Relaxed structures: TiSe2

Biaxial strain was applied to TiSe2 in the (0001) plane. Positive strain is tensile. The atoms and the rest of the lattice relaxed, so that the only stress is the imposed one.

TiSe2 (P63mc), relaxed in rVV10 (our DFT code):
{"group": "P6_3mc", "cell": {"a": 3.578, "c": 12.354}, "sites": [["Se", "2a", 0, 0, 0.1259], ["Se", "2b", "1/3", "2/3", 0.3748], ["Ti", "2b", "1/3", "2/3", 0.9999]]}

TiSe2 (P63mc), relaxed in HSE06+D3(BJ) (our DFT code):
{"group": "P6_3mc", "cell": {"a": 3.468, "c": 11.879}, "sites": [["Se", "2a", 0, 0, 0.1291], ["Se", "2b", "1/3", "2/3", 0.3717], ["Ti", "2b", "1/3", "2/3", 0.9999]]}

TiSe2 (P63mc), relaxed in optB88-vdW (CP2K):
{"group": "P6_3mc", "cell": {"a": 3.558, "c": 12.503}, "sites": [["Se", "2a", 0, 0, 0.124], ["Se", "2b", "1/3", "2/3", 0.3766], ["Ti", "2b", "1/3", "2/3", 0]]}

TiSe2 (P63mc), -1.6% biaxial strain in the (0001) plane, relaxed in rVV10 (our DFT code):
{"group": "P6_3mc", "cell": {"a": 3.521, "c": 12.522}, "sites": [["Se", "2a", 0, 0, 0.1263], ["Se", "2b", "1/3", "2/3", 0.3744], ["Ti", "2b", "1/3", "2/3", 0.9999]]}

TiSe2 (P63mc), -1.6% biaxial strain in the (0001) plane, relaxed in LDA (GPAW):
{"group": "P6_3mc", "cell": {"a": 3.378, "c": 12.02}, "sites": [["Se", "2a", 0, 0, 0.1311], ["Se", "2b", "1/3", "2/3", 0.3697], ["Ti", "2b", "1/3", "2/3", 0.9998]]}

TiSe2 (P63mc), -1.6% biaxial strain in the (0001) plane, relaxed in HSE06+D3(BJ) (our DFT code):
{"group": "P6_3mc", "cell": {"a": 3.412, "c": 11.967}, "sites": [["Se", "2a", 0, 0, 0.1299], ["Se", "2b", "1/3", "2/3", 0.3708], ["Ti", "2b", "1/3", "2/3", 0.9999]]}

TiSe2 (P63mc), -1.6% biaxial strain in the (0001) plane, relaxed in optB88-vdW (CP2K):
{"group": "P6_3mc", "cell": {"a": 3.501, "c": 12.651}, "sites": [["Se", "2a", 0, 0, 0.1244], ["Se", "2b", "1/3", "2/3", 0.3762], ["Ti", "2b", "1/3", "2/3", 0]]}

TiSe2 (P63mc), -0.8% biaxial strain in the (0001) plane, relaxed in rVV10 (our DFT code):
{"group": "P6_3mc", "cell": {"a": 3.549, "c": 12.433}, "sites": [["Se", "2a", 0, 0, 0.1261], ["Se", "2b", "1/3", "2/3", 0.3746], ["Ti", "2b", "1/3", "2/3", 0.9999]]}

TiSe2 (P63mc), -0.8% biaxial strain in the (0001) plane, relaxed in LDA (GPAW):
{"group": "P6_3mc", "cell": {"a": 3.406, "c": 11.95}, "sites": [["Se", "2a", 0, 0, 0.1308], ["Se", "2b", "1/3", "2/3", 0.37], ["Ti", "2b", "1/3", "2/3", 0.9998]]}

TiSe2 (P63mc), -0.8% biaxial strain in the (0001) plane, relaxed in HSE06+D3(BJ) (our DFT code):
{"group": "P6_3mc", "cell": {"a": 3.44, "c": 11.927}, "sites": [["Se", "2a", 0, 0, 0.1295], ["Se", "2b", "1/3", "2/3", 0.3713], ["Ti", "2b", "1/3", "2/3", 0.9999]]}

TiSe2 (P63mc), -0.8% biaxial strain in the (0001) plane, relaxed in optB88-vdW (CP2K):
{"group": "P6_3mc", "cell": {"a": 3.53, "c": 12.58}, "sites": [["Se", "2a", 0, 0, 0.1242], ["Se", "2b", "1/3", "2/3", 0.3764], ["Ti", "2b", "1/3", "2/3", 0]]}

TiSe2 (P63mc), +0.8% biaxial strain in the (0001) plane, relaxed in rVV10 (our DFT code):
{"group": "P6_3mc", "cell": {"a": 3.607, "c": 12.284}, "sites": [["Se", "2a", 0, 0, 0.1257], ["Se", "2b", "1/3", "2/3", 0.375], ["Ti", "2b", "1/3", "2/3", 0.9999]]}

TiSe2 (P63mc), +0.8% biaxial strain in the (0001) plane, relaxed in LDA (GPAW):
{"group": "P6_3mc", "cell": {"a": 3.461, "c": 11.82}, "sites": [["Se", "2a", 0, 0, 0.13], ["Se", "2b", "1/3", "2/3", 0.3708], ["Ti", "2b", "1/3", "2/3", 0.9997]]}

TiSe2 (P63mc), +0.8% biaxial strain in the (0001) plane, relaxed in HSE06+D3(BJ) (our DFT code):
{"group": "P6_3mc", "cell": {"a": 3.495, "c": 11.819}, "sites": [["Se", "2a", 0, 0, 0.1287], ["Se", "2b", "1/3", "2/3", 0.372], ["Ti", "2b", "1/3", "2/3", 0.9999]]}

TiSe2 (P63mc), +0.8% biaxial strain in the (0001) plane, relaxed in optB88-vdW (CP2K):
{"group": "P6_3mc", "cell": {"a": 3.587, "c": 12.428}, "sites": [["Se", "2a", 0, 0, 0.1238], ["Se", "2b", "1/3", "2/3", 0.3768], ["Ti", "2b", "1/3", "2/3", 0]]}

TiSe2 (P63mc), +1.6% biaxial strain in the (0001) plane, relaxed in rVV10 (our DFT code):
{"group": "P6_3mc", "cell": {"a": 3.635, "c": 12.22}, "sites": [["Se", "2a", 0, 0, 0.1254], ["Se", "2b", "1/3", "2/3", 0.3753], ["Ti", "2b", "1/3", "2/3", 0.9999]]}

TiSe2 (P63mc), +1.6% biaxial strain in the (0001) plane, relaxed in LDA (GPAW):
{"group": "P6_3mc", "cell": {"a": 3.488, "c": 11.764}, "sites": [["Se", "2a", 0, 0, 0.1296], ["Se", "2b", "1/3", "2/3", 0.3713], ["Ti", "2b", "1/3", "2/3", 0.9997]]}

TiSe2 (P63mc), +1.6% biaxial strain in the (0001) plane, relaxed in HSE06+D3(BJ) (our DFT code):
{"group": "P6_3mc", "cell": {"a": 3.523, "c": 11.768}, "sites": [["Se", "2a", 0, 0, 0.1283], ["Se", "2b", "1/3", "2/3", 0.3724], ["Ti", "2b", "1/3", "2/3", 0.9999]]}

TiSe2 (P63mc), +1.6% biaxial strain in the (0001) plane, relaxed in optB88-vdW (CP2K):
{"group": "P6_3mc", "cell": {"a": 3.615, "c": 12.356}, "sites": [["Se", "2a", 0, 0, 0.1236], ["Se", "2b", "1/3", "2/3", 0.377], ["Ti", "2b", "1/3", "2/3", 0.9999]]}

TiSe2 (P63mc), +1.6% biaxial strain in the (0001) plane, other dimensions held, relaxed in rVV10 (our DFT code):
{"group": "P6_3mc", "cell": {"a": 3.635, "c": 12.354}, "sites": [["Se", "2a", 0, 0, 0.1243], ["Se", "2b", "1/3", "2/3", 0.3764], ["Ti", "2b", "1/3", "2/3", 0.9999]]}

TiSe2 (P63mc), +1.6% biaxial strain in the (0001) plane, other dimensions held, relaxed in LDA (GPAW):
{"group": "P6_3mc", "cell": {"a": 3.488, "c": 11.883}, "sites": [["Se", "2a", 0, 0, 0.1285], ["Se", "2b", "1/3", "2/3", 0.3723], ["Ti", "2b", "1/3", "2/3", 0.9998]]}

TiSe2 (P63mc), +1.6% biaxial strain in the (0001) plane, other dimensions held, relaxed in HSE06+D3(BJ) (our DFT code):
{"group": "P6_3mc", "cell": {"a": 3.523, "c": 11.879}, "sites": [["Se", "2a", 0, 0, 0.1273], ["Se", "2b", "1/3", "2/3", 0.3734], ["Ti", "2b", "1/3", "2/3", 0.9999]]}

TiSe2 (P63mc), +1.6% biaxial strain in the (0001) plane, other dimensions held, relaxed in optB88-vdW (CP2K):
{"group": "P6_3mc", "cell": {"a": 3.615, "c": 12.503}, "sites": [["Se", "2a", 0, 0, 0.1224], ["Se", "2b", "1/3", "2/3", 0.3783], ["Ti", "2b", "1/3", "2/3", 0]]}
